Relaxed structures: BaHgSn

In BaHgSn, every Sn atom was replaced by Ge, In or Pb. Each began in the structure of BaHgSn, and the atoms and the lattice relaxed within its symmetry.

BaHgSn (P63/mmc), unstable to distortion according to a learned potential, relaxed in r2SCAN (VASP):
{"group": "P6_3/mmc", "cell": {"a": 4.949, "c": 9.676}, "sites": [["Ba", "2a", 0, 0, 0], ["Hg", "2c", "1/3", "2/3", 0.25], ["Sn", "2d", "1/3", "2/3", 0.75]]}

BaHgSn (P63/mmc), unstable to distortion according to a learned potential, relaxed in PBEsol (VASP):
{"group": "P6_3/mmc", "cell": {"a": 4.913, "c": 9.357}, "sites": [["Ba", "2a", 0, 0, 0], ["Hg", "2c", "1/3", "2/3", 0.25], ["Sn", "2d", "1/3", "2/3", 0.75]]}

BaHgSn (P63/mmc), unstable to distortion according to a learned potential, relaxed in SG4 (VASP):
{"group": "P6_3/mmc", "cell": {"a": 4.925, "c": 9.251}, "sites": [["Ba", "2a", 0, 0, 0], ["Hg", "2c", "1/3", "2/3", 0.25], ["Sn", "2d", "1/3", "2/3", 0.75]]}

BaHgGe (P63/mmc), unstable to distortion according to a learned potential, relaxed in PBEsol (VASP):
{"group": "P6_3/mmc", "cell": {"a": 4.653, "c": 9.389}, "sites": [["Ba", "2a", 0, 0, 0], ["Ge", "2d", "1/3", "2/3", 0.75], ["Hg", "2c", "1/3", "2/3", 0.25]]}

BaHgGe (P63/mmc), unstable to distortion according to a learned potential, relaxed in SG4 (VASP):
{"group": "P6_3/mmc", "cell": {"a": 4.658, "c": 9.327}, "sites": [["Ba", "2a", 0, 0, 0], ["Ge", "2d", "1/3", "2/3", 0.75], ["Hg", "2c", "1/3", "2/3", 0.25]]}

BaHgIn (P63/mmc), unstable to distortion according to a learned potential, relaxed in PBEsol (VASP):
{"group": "P6_3/mmc", "cell": {"a": 5.13, "c": 8.142}, "sites": [["Ba", "2a", 0, 0, 0], ["Hg", "2c", "1/3", "2/3", 0.25], ["In", "2d", "1/3", "2/3", 0.75]]}

BaHgIn (P63/mmc), unstable to distortion according to a learned potential, relaxed in SG4 (VASP):
{"group": "P6_3/mmc", "cell": {"a": 5.144, "c": 8.054}, "sites": [["Ba", "2a", 0, 0, 0], ["Hg", "2c", "1/3", "2/3", 0.25], ["In", "2d", "1/3", "2/3", 0.75]]}

BaHgPb (P63/mmc), unstable to distortion according to a learned potential, relaxed in PBEsol (VASP):
{"group": "P6_3/mmc", "cell": {"a": 5.063, "c": 9.072}, "sites": [["Ba", "2a", 0, 0, 0], ["Hg", "2c", "1/3", "2/3", 0.25], ["Pb", "2d", "1/3", "2/3", 0.75]]}

BaHgPb (P63/mmc), unstable to distortion according to a learned potential, relaxed in SG4 (VASP):
{"group": "P6_3/mmc", "cell": {"a": 5.074, "c": 8.989}, "sites": [["Ba", "2a", 0, 0, 0], ["Hg", "2c", "1/3", "2/3", 0.25], ["Pb", "2d", "1/3", "2/3", 0.75]]}

BaHgGe (P63/mmc), held on the lattice of BaHgSn, relaxed in r2SCAN (VASP):
{"group": "P6_3/mmc", "cell": {"a": 4.949, "c": 9.677}, "sites": [["Ba", "2a", 0, 0, 0], ["Ge", "2d", "1/3", "2/3", 0.75], ["Hg", "2c", "1/3", "2/3", 0.25]]}

BaHgGe (P63/mmc), held on the lattice of BaHgSn, relaxed in PBEsol (VASP):
{"group": "P6_3/mmc", "cell": {"a": 4.913, "c": 9.357}, "sites": [["Ba", "2a", 0, 0, 0], ["Ge", "2d", "1/3", "2/3", 0.75], ["Hg", "2c", "1/3", "2/3", 0.25]]}

BaHgGe (P63/mmc), held on the lattice of BaHgSn, relaxed in SG4 (VASP):
{"group": "P6_3/mmc", "cell": {"a": 4.925, "c": 9.251}, "sites": [["Ba", "2a", 0, 0, 0], ["Ge", "2d", "1/3", "2/3", 0.75], ["Hg", "2c", "1/3", "2/3", 0.25]]}
